Relaxed structures: Pd3AgCu2

One point defect at a time was put into Pd3AgCu2: Pd vacancy (next to 3 Ag, 3 Cu and 6 Pd); Ag vacancy; Pd-on-Ag antisite. The perfect cell has 54 atoms. Its lattice was held, and the atoms relaxed.

Pd3AgCu2 (P-3m1), relaxed in PBEsol:
{"group": "P-3m1", "cell": {"a": 2.724, "c": 12.988}, "sites": [["Ag", "1b", 0, 0, 0.5], ["Cu", "2d", "1/3", "2/3", 0.1601], ["Pd", "1a", 0, 0, 0], ["Pd", "2d", "1/3", "2/3", 0.6806]]}

A neutral Pd vacancy (next to 3 Ag, 3 Cu and 6 Pd) in Pd3AgCu2 (P-3m1), 54-atom cell, relaxed in r2SCAN:
{"group": "R3m", "cell": {"a": 8.253, "c": 39.095}, "sites": [["Ag", "9b", 0.2205, 0.1103, 0.9457], ["Ag", "9b", 0.222, 0.444, 0.9447], ["Ag", "9b", 0.2222, 0.4443, 0.278], ["Cu", "3a", 0, 0, 0.1642], ["Cu", "3a", 0, 0, 0.4974], ["Cu", "3a", 0, 0, 0.8312], ["Cu", "9b", 0.1067, 0.2135, 0.0567], ["Cu", "9b", 0.109, 0.5545, 0.3911], ["Cu", "9b", 0.1098, 0.5549, 0.0576], ["Cu", "18c", 0.0007, 0.3334, 0.831], ["Pd", "3a", 0, 0, 0.3383], ["Pd", "3a", 0, 0, 0.6719], ["Pd", "9b", 0.1109, 0.5554, 0.2173], ["Pd", "9b", 0.111, 0.222, 0.8844], ["Pd", "9b", 0.1111, 0.2222, 0.2173], ["Pd", "9b", 0.2218, 0.4436, 0.1106], ["Pd", "9b", 0.2219, 0.111, 0.1108], ["Pd", "9b", 0.2221, 0.111, 0.7778], ["Pd", "18c", 0.0002, 0.3304, 0.0051]]}

A neutral Pd vacancy (next to 3 Ag, 3 Cu and 6 Pd) in Pd3AgCu2 (P-3m1), 54-atom cell, relaxed in PBEsol:
{"group": "R3m", "cell": {"a": 8.171, "c": 38.964}, "sites": [["Ag", "9b", 0.1103, 0.2205, 0.0544], ["Ag", "9b", 0.1107, 0.5553, 0.3886], ["Ag", "9b", 0.111, 0.5555, 0.0554], ["Cu", "3a", 0, 0, 0.1686], ["Cu", "3a", 0, 0, 0.5024], ["Cu", "3a", 0, 0, 0.8357], ["Cu", "9b", 0.2146, 0.1073, 0.9434], ["Cu", "9b", 0.2214, 0.4428, 0.9424], ["Cu", "9b", 0.2217, 0.4433, 0.2759], ["Cu", "18c", 0.0001, 0.334, 0.5022], ["Pd", "3a", 0, 0, 0.3285], ["Pd", "3a", 0, 0, 0.662], ["Pd", "9b", 0.1104, 0.5552, 0.2227], ["Pd", "9b", 0.111, 0.222, 0.8893], ["Pd", "9b", 0.1111, 0.2221, 0.2222], ["Pd", "9b", 0.222, 0.111, 0.1152], ["Pd", "9b", 0.2221, 0.4442, 0.1157], ["Pd", "9b", 0.2221, 0.1111, 0.7824], ["Pd", "18c", 0.0029, 0.3361, 0.6619]]}

A neutral Ag vacancy in Pd3AgCu2 (P-3m1), 54-atom cell, relaxed in r2SCAN:
{"group": "R-3m", "cell": {"a": 8.253, "c": 39.095}, "sites": [["Ag", "6c", 0, 0, 0.167], ["Ag", "18g", 0, 0.3263, 0.5], ["Cu", "18h", 0.1099, 0.555, 0.3867], ["Cu", "18h", 0.1108, 0.2217, 0.3865], ["Cu", "18h", 0.1111, 0.5556, 0.7203], ["Pd", "3a", 0, 0, 0], ["Pd", "6c", 0, 0, 0.3331], ["Pd", "18f", 0, 0.3331, 0], ["Pd", "18h", 0.1101, 0.2201, 0.5602], ["Pd", "18h", 0.1102, 0.5551, 0.8938], ["Pd", "18h", 0.1109, 0.5555, 0.56]]}

A neutral Ag vacancy in Pd3AgCu2 (P-3m1), 54-atom cell, relaxed in PBEsol:
{"group": "R-3m", "cell": {"a": 8.171, "c": 38.964}, "sites": [["Ag", "6c", 0, 0, 0.333], ["Ag", "18f", 0, 0.3266, 0], ["Cu", "18h", 0.1101, 0.5551, 0.8869], ["Cu", "18h", 0.1108, 0.2217, 0.8867], ["Cu", "18h", 0.1111, 0.5555, 0.2204], ["Pd", "3b", 0, 0, 0.5], ["Pd", "6c", 0, 0, 0.1669], ["Pd", "18g", 0, 0.3331, 0.5], ["Pd", "18h", 0.11, 0.2201, 0.0598], ["Pd", "18h", 0.1102, 0.5551, 0.3935], ["Pd", "18h", 0.1109, 0.5555, 0.0596]]}

A neutral Pd-on-Ag antisite in Pd3AgCu2 (P-3m1), 54-atom cell, relaxed in r2SCAN:
{"group": "R-3m", "cell": {"a": 8.253, "c": 39.095}, "sites": [["Ag", "6c", 0, 0, 0.1666], ["Ag", "18g", 0, 0.3324, 0.5], ["Cu", "18h", 0.11, 0.555, 0.72], ["Cu", "18h", 0.1108, 0.2217, 0.3867], ["Cu", "18h", 0.1111, 0.2222, 0.7198], ["Pd", "3a", 0, 0, 0], ["Pd", "3b", 0, 0, 0.5], ["Pd", "6c", 0, 0, 0.3334], ["Pd", "18f", 0, 0.3333, 0], ["Pd", "18h", 0.1107, 0.2214, 0.5602], ["Pd", "18h", 0.1109, 0.5555, 0.5606], ["Pd", "18h", 0.1109, 0.2219, 0.2273]]}

A neutral Pd-on-Ag antisite in Pd3AgCu2 (P-3m1), 54-atom cell, relaxed in PBEsol:
{"group": "R-3m", "cell": {"a": 8.171, "c": 38.964}, "sites": [["Ag", "6c", 0, 0, 0.3334], ["Ag", "18f", 0, 0.3325, 0], ["Cu", "18h", 0.1102, 0.5551, 0.2201], ["Cu", "18h", 0.1109, 0.2218, 0.8869], ["Cu", "18h", 0.111, 0.2221, 0.22], ["Pd", "3a", 0, 0, 0], ["Pd", "3b", 0, 0, 0.5], ["Pd", "6c", 0, 0, 0.1666], ["Pd", "18g", 0, 0.3334, 0.5], ["Pd", "18h", 0.1107, 0.2215, 0.0598], ["Pd", "18h", 0.1109, 0.5554, 0.0602], ["Pd", "18h", 0.1109, 0.2219, 0.7269]]}
